Relaxed structures: HfSn3S4Se4

One point defect at a time was put into HfSn3S4Se4: Sn vacancy (site 1 of 3); Hf-on-Sn antisite (site 1 of 3). The perfect cell has 36 atoms. Its lattice was held, and the atoms relaxed.

A neutral Sn vacancy (site 1 of 3) in HfSn3S4Se4 (P3m1), 36-atom cell, relaxed in r2SCAN+D3(BJ) (VASP):
35
Lattice="0 -6.4552 0 -5.5904 -3.2276 0 0 0 -24.4466" pbc="T T T"
Se -1.868 -7.045 -24.405
Se -3.732 -3.818 -24.406
Se -0.004 -3.821 -24.406
Hf -3.732 -5.966 -22.823
Hf -0.005 -5.966 -22.82
Hf -1.867 -2.738 -22.824
S -3.729 -8.12 -21.47
S -1.872 -4.889 -21.474
S -0.004 -1.661 -21.476
S -0.039 -3.58 -18.634
S -1.755 -6.914 -18.498
S -3.928 -3.705 -18.285
Sn -3.751 -7.867 -17.584
Sn -1.864 -4.702 -17.552
Se -3.71 -7.243 -15.084
Se -0.083 -2.741 -15.069
Se -1.7 -4.438 -15.011
S -5.576 -7.792 -12.051
S -3.724 -4.543 -12.078
S -1.851 -1.312 -12.079
Sn -3.712 -6.692 -10.622
Sn -5.581 -3.467 -10.612
Sn -1.858 -3.466 -10.629
Se -5.584 -5.613 -9.033
Se -1.86 -5.607 -9.028
Se -3.709 -2.382 -9.028
S -5.588 -7.636 -6.093
S -3.725 -4.408 -6.093
S -1.861 -1.18 -6.093
Sn -5.588 -5.477 -4.646
Sn -1.861 -5.477 -4.646
Sn -3.725 -2.25 -4.646
Se -3.725 -6.543 -3.054
Se -5.589 -3.315 -3.054
Se -1.862 -3.315 -3.055

A neutral Sn vacancy (site 1 of 3) in HfSn3S4Se4 (P3m1), 36-atom cell, relaxed in rev-vdW-DF2 (VASP):
35
Lattice="0 -6.4885 0 -5.6192 -3.2442 0 0 0 -24.2424" pbc="T T T"
Se -1.876 -7.099 -24.232
Se -3.749 -3.855 -24.232
Se -0.002 -3.857 -24.232
Hf -3.749 -6.011 -22.63
Hf -0.003 -6.009 -22.629
Hf -1.876 -2.766 -22.631
S -3.747 -8.179 -21.274
S -1.879 -4.93 -21.279
S -0.001 -1.685 -21.282
S -0.042 -3.578 -18.493
S -1.751 -6.969 -18.382
S -3.988 -3.745 -18.12
Sn -3.769 -7.911 -17.431
Sn -1.879 -4.738 -17.41
Se -3.7 -7.199 -14.915
Se -0.107 -2.713 -14.919
Se -1.7 -4.486 -14.841
S -5.604 -7.839 -11.985
S -3.747 -4.564 -12.016
S -1.862 -1.315 -12.018
Sn -3.731 -6.725 -10.531
Sn -5.611 -3.483 -10.516
Sn -1.871 -3.484 -10.543
Se -5.616 -5.641 -8.915
Se -1.874 -5.63 -8.906
Se -3.725 -2.391 -8.907
S -5.615 -7.67 -6.092
S -3.744 -4.426 -6.09
S -1.868 -1.181 -6.091
Sn -5.616 -5.498 -4.613
Sn -1.869 -5.499 -4.615
Sn -3.743 -2.254 -4.615
Se -3.743 -6.567 -2.993
Se -5.616 -3.321 -2.992
Se -1.87 -3.323 -2.993

A neutral Hf-on-Sn antisite (site 1 of 3) in HfSn3S4Se4 (P3m1), 36-atom cell, relaxed in r2SCAN+D3(BJ) (VASP):
{"group": "P31m", "cell": {"a": 6.455, "c": 24.447}, "sites": [["Hf", "1a", 0, 0, 0.7029], ["Hf", "3c", 0, 0.3337, 0.9294], ["S", "1a", 0, 0, 0.874], ["S", "2b", "1/3", "2/3", 0.874], ["S", "3c", 0, 0.6562, 0.7502], ["S", "3c", 0, 0.6666, 0.5001], ["S", "3c", 0, 0.6667, 0.2499], ["Se", "1a", 0, 0, 0.3755], ["Se", "2b", "1/3", "2/3", 0.3756], ["Se", "3c", 0, 0.3168, 0.6271], ["Se", "3c", 0, 0.3335, 0.1253], ["Se", "3c", 0, 0.6668, 0.9944], ["Sn", "1a", 0, 0, 0.1906], ["Sn", "2b", "1/3", "2/3", 0.1907], ["Sn", "2b", "1/3", "2/3", 0.6872], ["Sn", "3c", 0, 0.3333, 0.4409]]}

A neutral Hf-on-Sn antisite (site 1 of 3) in HfSn3S4Se4 (P3m1), 36-atom cell, relaxed in rev-vdW-DF2 (VASP):
{"group": "P31m", "cell": {"a": 6.488, "c": 24.242}, "sites": [["Hf", "1a", 0, 0, 0.7062], ["Hf", "3c", 0, 0.6662, 0.9291], ["S", "1a", 0, 0, 0.873], ["S", "2b", "1/3", "2/3", 0.8731], ["S", "3c", 0, 0.3333, 0.2516], ["S", "3c", 0, 0.3337, 0.5018], ["S", "3c", 0, 0.3449, 0.7516], ["Se", "1a", 0, 0, 0.3738], ["Se", "2b", "1/3", "2/3", 0.3737], ["Se", "3c", 0, 0.3331, 0.9953], ["Se", "3c", 0, 0.6667, 0.1235], ["Se", "3c", 0, 0.6907, 0.6259], ["Sn", "1a", 0, 0, 0.1906], ["Sn", "2b", "1/3", "2/3", 0.1906], ["Sn", "2b", "1/3", "2/3", 0.6861], ["Sn", "3c", 0, 0.6667, 0.4408]]}
